Crystal record: SnWO5 (Pc)

The starting structure is that of V2O5 (Pmn2_1), with V replaced by equal parts of Sn and W in one ordered arrangement.

VASP relaxed the cell in PBE, with PBE PAW potentials (O, Sn_d, W_sv), a 520 eV cutoff, Gaussian smearing of 0.1 eV. That geometry also served for the hybrid HSE06@PBE (GPAW). A copy was also relaxed with the machine-learned potential PET-MAD-S 1.6.

Computing times, on virtual CPUs of a shared server
Method | k-points | One run
PBE (VASP) | 8×8×3 | not given
HSE06@PBE (GPAW) | 5×5×1 | 6.1 min on 4 CPUs
PET-MAD-S 1.6 | n/a | under 1 s on 1 CPU
One run is the wall time to compute the 14-atom cell from scratch, at fixed geometry with those k-points, plus any analysis of its bands, orbitals and charges, which differs between methods.

The HSE06@PBE k-mesh misses a band edge, which was reached by a step of 0.09 eV along the PBE bands. Spin-orbit coupling is left out of the properties listed below, though the crystal holds W.

{"space_group": "Pc (No. 7)", "abc_angstrom": [3.804, 3.851, 13.686], "angles": [90, 98.7, 90], "sites": [["O", "2a", 0.154, 0.0089, 0.0089], ["O", "2a", 0.2375, 0.517, 0.1472], ["O", "2a", 0.7834, 0.4974, 0.3825], ["O", "2a", 0.7468, 0.0096, 0.1625], ["O", "2a", 0.3131, 0.0022, 0.2942], ["Sn", "2a", 0.8668, 0.0031, 0.8628], ["W", "2a", 0.2484, 0.0512, 0.1418]]}

Property | Method and value
Band gap (eV) | PBE gives 0.77, HSE06@PBE gives 2.53
Formation energy (eV/atom) | PBE gives −1.786
Volume per atom (Å³) | PBE gives 14.16, PET-MAD-S 1.6 gives 13.56
Bulk modulus (GPa) | PET-MAD-S 1.6 gives 93

In PBE the gap is indirect; the valence edge is mainly O p; the conduction edge is mainly W d.

At 0 K, PET-MAD-S 1.6 finds it unstable, with imaginary vibration in a supercell of 56 atoms (down to 75i cm⁻¹).